Relaxed structures: LaRu3Sn2

In LaRu3Sn2, every Ru atom was replaced by Fe, Ni, Cu or Os. Each began in the structure of LaRu3Sn2, and the atoms and the lattice relaxed within its symmetry.

LaFe3Sn2 (P6/mmm), held on the lattice of LaRu3Sn2, spin-polarized, relaxed in PBE (GPAW):
{"group": "P6/mmm", "cell": {"a": 5.826, "c": 4.161}, "sites": [["Fe", "3g", 0, 0.5, 0.5], ["La", "1a", 0, 0, 0], ["Sn", "2c", "1/3", "2/3", 0]]}
